Relaxed structures: In4Se3S

One point defect at a time was put into In4Se3S: S-on-Se antisite (site 1 of 3); In-on-Se antisite (site 1 of 3); In interstitial. The perfect cell has 32 atoms. Its lattice was held, and the atoms relaxed.

A neutral S-on-Se antisite (site 1 of 3) in In4Se3S (Imm2), 32-atom cell, relaxed in r2SCAN+D3(BJ):
32
Lattice="3.9843 0 -6.8972 -3.9843 0 -6.8972 -1.9922 16.7626 -3.4486" pbc="T T T"
Se -1.993 14.107 -14.955
In 0.001 9.779 -13.761
In -1.993 15.394 -12.657
Se -1.985 5.698 -12.63
S -1.993 10.879 -12.628
S -0.001 2.529 -11.512
Se -3.981 14.098 -11.511
Se -0.005 14.097 -11.511
In -1.991 9.761 -10.351
In -1.99 6.97 -10.311
In 1.991 6.971 -10.311
In 0 1.419 -9.232
S -3.984 5.873 -9.178
S 0.001 5.865 -9.178
Se -3.984 11.045 -9.187
Se 0 11.043 -9.183
In -3.989 15.392 -9.215
In 0.003 15.391 -9.215
Se -1.994 2.702 -8.068
Se 1.993 2.702 -8.068
Se -1.993 14.116 -8.061
In -3.984 6.988 -6.9
In 0 6.975 -6.897
In 0 9.769 -6.862
In -2.013 1.417 -5.759
In 2.012 1.416 -5.759
In -1.993 15.382 -5.754
Se -1.998 5.698 -5.732
S -1.99 10.88 -5.731
Se 0 2.682 -4.607
In -1.992 9.762 -3.454
In -0.001 1.402 -2.306

A neutral S-on-Se antisite (site 1 of 3) in In4Se3S (Imm2), 32-atom cell, relaxed in rVV10:
32
Lattice="4.073 0 -7.0501 -4.073 0 -7.0501 -2.0365 16.6118 -3.5251" pbc="T T T"
Se -2.037 13.909 -15.279
In 0.001 9.731 -14.071
Se -2.028 5.576 -12.916
S -2.038 10.843 -12.914
In -2.037 15.22 -12.931
S 0 2.568 -11.763
Se -4.068 13.898 -11.761
Se -0.006 13.897 -11.76
In -2.035 9.709 -10.59
In -2.033 6.869 -10.543
In 2.034 6.869 -10.544
In 0 1.448 -9.433
S 0.001 5.75 -9.385
S -4.073 5.76 -9.386
Se -4.072 11.016 -9.399
Se 0 11.013 -9.394
In -4.078 15.217 -9.413
In 0.004 15.216 -9.413
Se -2.039 2.752 -8.243
Se 2.038 2.752 -8.242
Se -2.037 13.919 -8.233
In -4.072 6.89 -7.061
In 0 6.874 -7.056
In 0 9.719 -7.019
In -2.059 1.443 -5.882
In 2.058 1.442 -5.882
Se -2.044 5.576 -5.866
S -2.034 10.844 -5.864
In -2.037 15.204 -5.873
Se 0 2.727 -4.702
In -2.037 9.71 -3.54
In -0.001 1.426 -2.35

A neutral S-on-Se antisite (site 1 of 3) in In4Se3S (Imm2), 32-atom cell, relaxed in r2SCAN+rVV10:
32
Lattice="3.9815 0 -6.892 -3.9815 0 -6.892 -1.9908 16.7216 -3.446" pbc="T T T"
Se -1.991 14.062 -14.94
In 0 9.759 -13.754
Se -1.984 5.674 -12.623
S -1.992 10.864 -12.622
In -1.991 15.353 -12.645
S 0 2.535 -11.501
Se -3.977 14.052 -11.5
Se -0.005 14.052 -11.5
In -1.989 6.95 -10.306
In 1.989 6.95 -10.306
In -1.99 9.74 -10.347
In 0 1.42 -9.222
S -3.982 5.846 -9.173
S 0 5.839 -9.174
Se -3.981 11.028 -9.184
Se 0 11.026 -9.179
In -3.986 15.351 -9.205
In 0.004 15.351 -9.205
Se -1.992 2.706 -8.06
Se 1.992 2.706 -8.06
Se -1.991 14.071 -8.052
In -3.981 6.968 -6.898
In 0 6.955 -6.894
In 0 9.749 -6.86
In -2.011 1.417 -5.752
In 2.011 1.417 -5.752
Se -1.997 5.674 -5.731
S -1.989 10.865 -5.729
In -1.991 15.34 -5.746
Se 0 2.686 -4.601
In -1.991 9.741 -3.454
In 0 1.402 -2.302

A neutral In-on-Se antisite (site 1 of 3) in In4Se3S (Imm2), 32-atom cell, relaxed in r2SCAN+D3(BJ):
32
Lattice="3.9843 0 -6.8972 -3.9843 0 -6.8972 -1.9922 16.7626 -3.4486" pbc="T T T"
Se -2.043 14.21 -15.325
In -0.002 9.784 -13.772
In -2.014 15.141 -12.924
Se -1.961 5.668 -12.602
S -1.988 10.889 -12.64
Se 0.008 13.938 -11.716
Se -4.024 13.965 -11.683
In 0.034 3.329 -10.396
In -2.006 9.809 -10.353
In -2.035 7.021 -10.321
In -3.91 15.493 -9.485
In -0.167 15.479 -9.537
S -3.98 5.858 -9.17
S 0.006 5.965 -9.17
Se -0.002 11.041 -9.174
Se -3.991 11.08 -9.18
Se -2.022 14.091 -8.251
Se -1.929 2.607 -8.223
Se 1.982 2.612 -8.217
In 0.052 0.742 -7.995
In -3.98 6.991 -6.894
In 0.01 6.982 -6.823
In 0 9.784 -6.849
In -2.006 15.288 -5.919
In -2.36 1.588 -5.702
In 2.397 1.556 -5.665
Se -2.007 5.674 -5.71
S -1.999 10.884 -5.746
Se 0.015 2.583 -4.774
In -1.986 9.807 -3.46
In -1.94 7.022 -3.425
In 0.019 1.32 -2.487

A neutral In-on-Se antisite (site 1 of 3) in In4Se3S (Imm2), 32-atom cell, relaxed in rVV10:
32
Lattice="4.073 0 -7.0501 -4.073 0 -7.0501 -2.0365 16.6118 -3.5251" pbc="T T T"
Se -2.109 13.984 -15.636
In -0.006 9.734 -14.095
In -2.065 14.903 -13.177
Se -1.997 5.542 -12.886
S -2.035 10.862 -12.944
Se 0.017 13.721 -11.947
Se -4.133 13.758 -11.906
In 0.043 3.337 -10.631
In -2.099 6.946 -10.567
In -2.062 9.778 -10.605
In -0.185 15.304 -9.721
In -4.018 15.306 -9.645
S -4.066 5.742 -9.384
S 0.008 5.929 -9.385
Se -0.006 11.013 -9.397
Se -4.086 11.068 -9.397
Se -1.972 2.643 -8.405
Se 2.045 2.664 -8.4
Se -2.074 13.868 -8.406
In 0.077 0.745 -8.194
In -4.065 6.891 -7.062
In 0.013 6.89 -6.965
In -0.004 9.744 -7.013
In -2.056 15.107 -6.039
S -2.049 10.858 -5.898
In -2.386 1.615 -5.827
In 2.46 1.59 -5.787
Se -2.053 5.549 -5.842
Se 0.023 2.636 -4.871
In -2.028 9.776 -3.561
In -1.959 6.948 -3.519
In 0.024 1.339 -2.541

A neutral In-on-Se antisite (site 1 of 3) in In4Se3S (Imm2), 32-atom cell, relaxed in r2SCAN+rVV10:
32
Lattice="3.9815 0 -6.892 -3.9815 0 -6.892 -1.9908 16.7216 -3.446" pbc="T T T"
Se -2.026 14.164 -15.314
In -0.001 9.762 -13.771
In -2.006 15.11 -12.918
Se -1.96 5.64 -12.599
S -1.985 10.873 -12.641
Se -4.013 13.921 -11.678
Se 0.007 13.902 -11.699
In 0.027 3.317 -10.381
In -2.003 9.788 -10.354
In -2.035 7 -10.321
In -3.892 15.449 -9.482
In -0.154 15.442 -9.517
S -3.977 5.829 -9.17
S 0.005 5.943 -9.17
Se 0 11.023 -9.175
Se -3.987 11.063 -9.182
Se -1.937 2.613 -8.204
Se 1.971 2.619 -8.198
Se -2.011 14.049 -8.236
In 0.035 0.744 -7.975
In -3.978 6.969 -6.897
In 0 9.762 -6.85
In 0.008 6.959 -6.82
In -2.002 15.251 -5.905
S -1.998 10.87 -5.751
In -2.365 1.581 -5.681
In 2.39 1.56 -5.653
Se -2.009 5.644 -5.711
Se 0.009 2.587 -4.761
In -1.982 9.786 -3.467
In -1.937 7 -3.431
In 0.011 1.323 -2.473

A neutral In interstitial in In4Se3S (Imm2), 32-atom cell, relaxed in r2SCAN+D3(BJ) (doubtful: the cells may differ in a second way, such as a distortion that only some of them made, so their differences needn't come from the stated change):
33
Lattice="3.9843 0 -6.8972 -3.9843 0 -6.8972 -1.9922 16.7626 -3.4486" pbc="T T T"
Se -1.997 14.204 -16.059
In -2.002 15.651 -13.849
Se -0.017 2.941 -12.665
In -0.023 6.867 -12.687
In -0.089 9.626 -12.635
Se -3.989 14.427 -12.613
Se -0.011 14.431 -12.614
Se -2.004 5.614 -11.497
S -2.006 10.86 -11.51
In -0.016 1.65 -10.388
In -4.043 15.618 -10.257
In 0.045 15.612 -10.254
In -2.009 9.648 -9.279
Se -1.968 2.908 -9.161
Se 1.941 2.911 -9.16
In 1.984 6.719 -9.175
In -2.001 6.88 -9.186
In 1.977 9.456 -9.243
Se -2 14.381 -9.133
Se -4.063 10.872 -8.105
Se 0.048 10.873 -8.108
S -3.955 5.732 -8.047
S -0.047 5.743 -8.039
In -2.032 1.614 -6.873
In 2.004 1.606 -6.874
In -1.999 15.804 -6.866
In -2.007 12.486 -6.735
Se -0.009 2.895 -5.794
In 0.01 6.882 -5.788
In 0.056 9.638 -5.738
Se -1.994 5.609 -4.656
S -2.01 10.651 -4.589
In -0.013 1.778 -3.443

A neutral In interstitial in In4Se3S (Imm2), 32-atom cell, relaxed in rVV10 (doubtful: the cells may differ in a second way, such as a distortion that only some of them made, so their differences needn't come from the stated change):
33
Lattice="4.073 0 -7.0501 -4.073 0 -7.0501 -2.0365 16.6118 -3.5251" pbc="T T T"
Se -2.047 13.965 -16.428
In -2.046 15.471 -14.191
Se -0.019 2.973 -12.957
In -0.038 6.79 -12.962
In -0.106 9.592 -12.915
Se -4.071 14.271 -12.899
Se -0.034 14.251 -12.899
S -2.046 10.867 -11.763
Se -2.051 5.506 -11.738
In -0.012 1.665 -10.629
In -4.142 15.423 -10.477
In 0.046 15.414 -10.483
In -2.047 9.629 -9.493
Se -2.006 2.93 -9.359
Se 1.982 2.942 -9.359
In 2.029 6.59 -9.362
In -2.049 6.816 -9.388
In 2.029 9.365 -9.433
Se -2.05 14.18 -9.348
Se -4.17 10.839 -8.3
Se 0.08 10.84 -8.301
S -4.027 5.634 -8.211
S -0.066 5.652 -8.206
In -2.079 1.613 -7.023
In 2.049 1.607 -7.027
In -2.06 15.649 -7.034
In -2.041 12.358 -6.851
Se -0.011 2.923 -5.931
In 0.019 6.803 -5.908
In 0.086 9.6 -5.863
Se -2.041 5.518 -4.767
S -2.047 10.559 -4.668
In -0.013 1.812 -3.522

A neutral In interstitial in In4Se3S (Imm2), 32-atom cell, relaxed in r2SCAN+rVV10 (doubtful: the cells may differ in a second way, such as a distortion that only some of them made, so their differences needn't come from the stated change):
33
Lattice="3.9815 0 -6.892 -3.9815 0 -6.892 -1.9908 16.7216 -3.446" pbc="T T T"
Se -1.998 14.153 -16.051
In -2.002 15.61 -13.847
Se -0.017 2.941 -12.659
In -0.025 6.852 -12.674
In -0.087 9.611 -12.625
Se -3.987 14.386 -12.607
Se -0.016 14.386 -12.609
Se -2.005 5.593 -11.485
S -2.001 10.85 -11.5
In -0.013 1.649 -10.383
In -4.044 15.575 -10.25
In 0.044 15.568 -10.249
In -2.005 9.633 -9.27
Se -1.965 2.906 -9.155
Se 1.941 2.912 -9.153
In 1.982 6.693 -9.164
In -2 6.866 -9.177
In 1.978 9.429 -9.233
Se -2.002 14.331 -9.131
Se -4.062 10.857 -8.099
Se 0.054 10.858 -8.102
S -3.949 5.709 -8.036
S -0.05 5.721 -8.029
In -2.029 1.61 -6.868
In 2.003 1.602 -6.87
In -2.001 15.761 -6.867
In -2.003 12.454 -6.729
Se -0.009 2.896 -5.79
In 0.009 6.867 -5.78
In 0.06 9.622 -5.731
Se -1.994 5.588 -4.652
S -2.006 10.634 -4.58
In -0.013 1.774 -3.441
